Relaxed structures: InAl3P3As

In InAl3P3As, one P atom in 12 (next to 3 Al and 1 In) was replaced by C, S or Sb. All runs used one cell of 32 atoms, in which the atoms and the lattice relaxed.

InAl3P3As (Amm2), relaxed in HSE06:
{"group": "Amm2", "cell": {"a": 3.972, "b": 7.978, "c": 11.259}, "sites": [["Al", "2a", 0, 0, 0], ["Al", "4e", 0.5, 0.2446, 0.2521], ["As", "2b", 0.5, 0, 0.6368], ["In", "2a", 0, 0, 0.4947], ["P", "2b", 0.5, 0, 0.125], ["P", "4d", 0, 0.2388, 0.8696]]}

C substituting for P (next to 3 Al and 1 In) in InAl3P3As (Amm2), 1 in 12, relaxed in r2SCAN:
32
Lattice="0 -7.9384 -0.0268 7.7502 -3.9504 5.5996 -7.7502 3.988 5.6263" pbc="T T T"
Al 0 -7.936 0.004
P 1.908 -7.994 1.45
P -1.908 -0.056 1.477
As -1.919 -3.937 1.61
As 1.919 -3.937 1.61
Al -1.903 -6.024 2.812
Al 1.903 -6.024 2.812
Al -1.657 -1.959 3.03
Al 1.657 -1.959 3.03
P -3.874 -5.833 4.142
P 3.874 -5.833 4.142
P -3.841 -2.072 4.129
C 0 -2.093 4.136
P 3.841 -2.072 4.129
P 0 -5.849 4.19
In 0 -0.224 5.316
Al 0 -3.687 5.379
In 3.904 -7.931 5.502
In -3.904 0.008 5.529
Al -3.906 -3.946 5.633
Al 3.906 -3.946 5.633
P -1.9 -3.894 6.946
P 1.9 -3.894 6.946
As 1.876 -7.905 7.09
As -1.876 0.034 7.117
Al -1.945 -5.841 8.36
Al 1.945 -5.841 8.36
Al -1.944 -1.999 8.411
Al 1.944 -1.999 8.411
P 0 -6.017 9.732
P 0 -1.845 9.767
In 0 -3.944 11.122

C substituting for P (next to 3 Al and 1 In) in InAl3P3As (Amm2), 1 in 12, relaxed in PBEsol:
32
Lattice="0 -7.9223 -0.0278 7.7276 -3.9416 5.5843 -7.7276 3.9808 5.6121" pbc="T T T"
Al 0 -7.921 0.003
P 1.905 -7.987 1.446
P -1.905 -0.064 1.474
As -1.917 -3.927 1.609
As 1.917 -3.927 1.609
Al -1.894 -6.02 2.802
Al 1.894 -6.02 2.802
Al -1.651 -1.95 3.025
Al 1.651 -1.95 3.025
P -3.86 -5.821 4.131
P 3.86 -5.821 4.131
P -3.829 -2.068 4.114
C 0 -2.079 4.13
P 3.829 -2.068 4.114
P 0 -5.834 4.186
In 0 -0.218 5.3
Al 0 -3.673 5.361
In 3.891 -7.916 5.485
In -3.891 0.007 5.513
Al -3.895 -3.937 5.617
Al 3.895 -3.937 5.617
P -1.889 -3.884 6.92
P 1.889 -3.884 6.92
As 1.864 -7.887 7.072
As -1.864 0.036 7.099
Al -1.939 -5.82 8.336
Al 1.939 -5.82 8.336
Al -1.94 -2.001 8.389
Al 1.94 -2.001 8.389
P 0 -6.003 9.707
P 0 -1.841 9.743
In 0 -3.935 11.095

C substituting for P (next to 3 Al and 1 In) in InAl3P3As (Amm2), 1 in 12, relaxed in HSE06:
32
Lattice="0 -7.9328 -0.0218 7.7058 -3.9512 5.6275 -7.7058 3.9816 5.6493" pbc="T T T"
Al 0 -7.93 0.011
P 1.898 -7.993 1.465
P -1.898 -0.06 1.487
As -1.909 -3.937 1.621
As 1.909 -3.937 1.621
Al -1.89 -6.024 2.827
Al 1.89 -6.024 2.827
Al -1.647 -1.959 3.048
Al 1.647 -1.959 3.048
P -3.85 -5.832 4.166
P 0 -5.85 4.214
P 3.85 -5.832 4.166
P -3.819 -2.076 4.151
C 0 -2.091 4.16
P 3.819 -2.076 4.151
In 0 -0.223 5.327
Al 0 -3.683 5.404
In 3.88 -7.925 5.52
In -3.88 0.008 5.542
Al -3.883 -3.947 5.661
Al 3.883 -3.947 5.661
P -1.887 -3.896 6.981
P 1.887 -3.896 6.981
As 1.859 -7.907 7.133
As -1.859 0.026 7.155
Al -1.934 -5.838 8.404
Al 1.934 -5.838 8.404
Al -1.934 -2.006 8.452
Al 1.934 -2.006 8.452
P 0 -6.021 9.783
P 0 -1.849 9.814
In 0 -3.943 11.161

S substituting for P (next to 3 Al and 1 In) in InAl3P3As (Amm2), 1 in 12, relaxed in r2SCAN:
32
Lattice="0 -8.0358 0.007 7.9198 -4.0229 5.5961 -7.9198 4.0129 5.5891" pbc="T T T"
Al 0 -0.005 0.001
P 1.968 -8.044 1.431
P -1.968 -0.008 1.424
As -1.963 -4.015 1.548
As 1.963 -4.015 1.548
Al -2 -6.067 2.82
Al 2 -6.067 2.82
Al -2.02 -1.974 2.806
Al 2.02 -1.974 2.806
P -3.971 -5.928 4.142
P 0 -5.893 4.104
P 3.971 -5.928 4.142
P -3.966 -2.111 4.154
S 0 -2.135 4.155
P 3.966 -2.111 4.154
In 3.977 -8.026 5.523
In -3.977 0.009 5.516
In 0 -7.921 5.55
Al 0 -4.089 5.626
Al -3.969 -4.029 5.602
Al 3.969 -4.029 5.602
P -1.98 -4.027 6.993
P 1.98 -4.027 6.993
As 1.991 -8.06 7.124
As -1.991 -0.024 7.117
Al -1.972 -6.004 8.402
Al 1.972 -6.004 8.402
Al -1.971 -2.064 8.409
Al 1.971 -2.064 8.409
P 0 -6.142 9.737
P 0 -1.92 9.733
In 0 -4.028 11.1

S substituting for P (next to 3 Al and 1 In) in InAl3P3As (Amm2), 1 in 12, relaxed in PBEsol:
32
Lattice="0 -8.0203 0.0081 7.9059 -4.0159 5.5776 -7.9059 4.0044 5.5696" pbc="T T T"
Al 0 -0.005 -0.001
P 1.964 -8.03 1.423
P -1.964 -0.01 1.415
As -1.957 -4.008 1.547
As 1.957 -4.008 1.547
Al -2 -6.065 2.81
Al 2 -6.065 2.81
Al -2.014 -1.963 2.804
Al 2.014 -1.963 2.804
P -3.966 -5.918 4.129
P 0 -5.885 4.084
P 3.966 -5.918 4.129
P -3.963 -2.105 4.143
S 0 -2.122 4.149
P 3.963 -2.105 4.143
In 3.975 -8.009 5.506
In 0 -7.903 5.534
In -3.975 0.011 5.498
Al 0 -4.08 5.604
Al -3.965 -4.021 5.583
Al 3.965 -4.021 5.583
P -1.978 -4.021 6.964
P 1.978 -4.021 6.964
As 1.99 -8.048 7.102
As -1.99 -0.027 7.094
Al -1.968 -5.988 8.371
Al 1.968 -5.988 8.371
Al -1.967 -2.071 8.381
Al 1.967 -2.07 8.381
P 0 -6.13 9.705
P 0 -1.92 9.701
In 0 -4.022 11.061

Sb substituting for P (next to 3 Al and 1 In) in InAl3P3As (Amm2), 1 in 12, relaxed in r2SCAN:
32
Lattice="0 -8.0402 0.0075 8.0091 -4.0254 5.6727 -8.0091 4.0148 5.6651" pbc="T T T"
As -2.034 -4.044 1.509
As 2.034 -4.044 1.509
Al -2.157 -1.955 2.724
Al 2.157 -1.955 2.724
Al -2.01 -6.067 2.859
Al 2.01 -6.067 2.859
P -3.997 -5.95 4.195
P 0 -5.938 4.19
P 3.997 -5.95 4.195
P -4.014 -2.107 4.192
Sb 0 -2.096 4.182
P 4.014 -2.107 4.192
In 3.963 -8.056 5.599
In -3.963 -0.016 5.591
In 0 -7.919 5.733
Al -3.978 -4.021 5.653
Al 3.978 -4.021 5.653
Al 0 -4.153 5.792
P -5.977 -3.992 7.038
P 5.977 -3.992 7.038
P -2.021 -4.06 7.138
P 2.021 -4.06 7.138
As 2.028 -8.035 7.281
As -2.028 0.006 7.274
Al -2.002 -2.066 8.54
Al 2.002 -2.066 8.54
Al -2.005 -6.002 8.585
Al 2.005 -6.002 8.585
P 0 -6.126 9.881
P 0 -1.933 9.863
In 0 -4.023 11.289
Al 0 -0.01 11.325

Sb substituting for P (next to 3 Al and 1 In) in InAl3P3As (Amm2), 1 in 12, relaxed in PBEsol:
32
Lattice="0 -8.0236 0.0076 7.9929 -4.0172 5.6543 -7.9929 4.0064 5.6467" pbc="T T T"
As -2.03 -4.036 1.505
As 2.03 -4.036 1.505
Al -2.154 -1.943 2.711
Al 2.154 -1.942 2.711
Al -2.006 -6.061 2.852
Al 2.006 -6.061 2.852
P -3.99 -5.94 4.182
P 0 -5.927 4.177
P 3.99 -5.94 4.182
P -4.002 -2.101 4.18
Sb 0 -2.093 4.167
P 4.002 -2.101 4.18
In 3.954 -8.04 5.58
Al -3.968 -4.013 5.634
Al 3.968 -4.013 5.634
In -3.954 -0.016 5.572
In 0 -7.902 5.716
Al 0 -4.148 5.776
P -5.965 -3.979 7.009
P 5.965 -3.979 7.009
P -2.019 -4.053 7.113
P 2.019 -4.053 7.113
As 2.026 -8.018 7.261
As -2.026 0.006 7.253
Al -1.997 -2.069 8.512
Al 1.997 -2.069 8.512
Al -2.001 -5.984 8.561
Al 2.001 -5.984 8.561
P 0 -6.111 9.85
P 0 -1.931 9.831
Al 0 -8.033 11.296
In 0 -4.014 11.252

Sb substituting for P (next to 3 Al and 1 In) in InAl3P3As (Amm2), 1 in 12, relaxed in HSE06:
32
Lattice="0 -8.0329 0.0075 8.0059 -4.0217 5.6729 -8.0059 4.0111 5.6654" pbc="T T T"
As -2.033 -4.04 1.506
As 2.033 -4.04 1.506
Al -2.156 -1.952 2.726
Al 2.156 -1.952 2.726
Al -2.009 -6.062 2.861
Al 2.009 -6.062 2.861
P -3.996 -5.945 4.196
P 0 -5.932 4.192
P 3.996 -5.945 4.196
P -4.012 -2.104 4.193
Sb 0 -2.094 4.182
P 4.012 -2.104 4.193
In 3.962 -8.048 5.597
In -3.962 -0.016 5.59
In 0 -7.911 5.731
Al -3.976 -4.018 5.655
Al 3.976 -4.018 5.655
Al 0 -4.149 5.793
P -5.974 -3.988 7.039
P 5.974 -3.988 7.039
P -2.02 -4.056 7.138
P 2.02 -4.056 7.138
As 2.027 -8.027 7.277
As -2.027 0.006 7.269
Al -2.001 -2.065 8.54
Al 2.001 -2.065 8.54
Al -2.004 -5.996 8.586
Al 2.004 -5.996 8.586
P 0 -6.12 9.883
P 0 -1.932 9.864
In 0 -4.019 11.289
Al 0 -0.01 11.327
